Tetragonal CuPTe2 from first principles

CuPTe2 was built from CuAsSe2 (R3m) by relaxing it anew from a structure of space group P-4m2, then replacing Se by Te, then replacing As by P.

PBEsol: plane-wave DFT (VASP), gave the structure
SevenNet-0: machine-learned potential, relaxed for itself

Computing times, on virtual CPUs of a shared server
Method | k-points | One run
PBEsol (VASP) | 9×9×8 | 2 min on 1 CPU
SevenNet-0 | n/a | under 1 s on 1 CPU
One run is the wall time to compute the 4-atom cell from scratch, at fixed geometry with those k-points, plus any analysis of its bands, orbitals and charges, which differs between methods.

A machine-learned potential finds that this structure, once disturbed, distorts and gains at least 21 meV per atom. The density of states is a broadened average over interpolated bands, and can be 20% or more from the value at the Fermi level itself. The formation energy's elemental references include orthorhombic P. The Fermi velocity is from interpolated bands, which at times puts it 10 to 20% too low.

data_CuPTe2
_symmetry_space_group_name_H-M 'P-4m2'
_symmetry_Int_Tables_number 115
_cell_length_a 4.625
_cell_length_b 4.625
_cell_length_c 4.617
_cell_angle_alpha 90
_cell_angle_beta 90
_cell_angle_gamma 90
loop_
_atom_site_label
_atom_site_fract_x
_atom_site_fract_y
_atom_site_fract_z
Cu1 0 0 0
P1 0.5 0.5 0.5
Te1 0 0.5 0.2506

Property | PBEsol | SevenNet-0
Formation energy (eV/atom) | 0.143 | 0.074
Volume per atom (Å³) | 24.69 | 26.21
Bulk modulus (GPa) | n/a | 39
Density of states at E_F (states/eV per atom) | 0.32 | n/a
Mean Fermi velocity (10⁵ m/s) | 6.0 | n/a

It has no band gap in PBEsol, and the states at the Fermi level are mainly Te p and Cu d. Local-orbital PBE in the program CP2K has no result, as it relaxes the parent to another structure.

At 0 K, SevenNet-0 finds it unstable, with imaginary vibration in a supercell of 32 atoms (down to 41i cm⁻¹). In PBEsol it is unstable against its elements.